Relaxed structures: TiMoC

In TiMoC, every Mo atom was replaced by V, Ta or W. Each began in the structure of TiMoC, and the atoms and the lattice relaxed within its symmetry.

TiTaC (P3m1), held on the lattice of TiMoC, relaxed in PBEsol (VASP):
{"group": "P3m1", "cell": {"a": 2.988, "c": 4.777}, "sites": [["C", "1a", 0, 0, 0.9928], ["Ta", "1b", "1/3", "2/3", 0.2584], ["Ti", "1c", "2/3", "1/3", 0.7488]]}
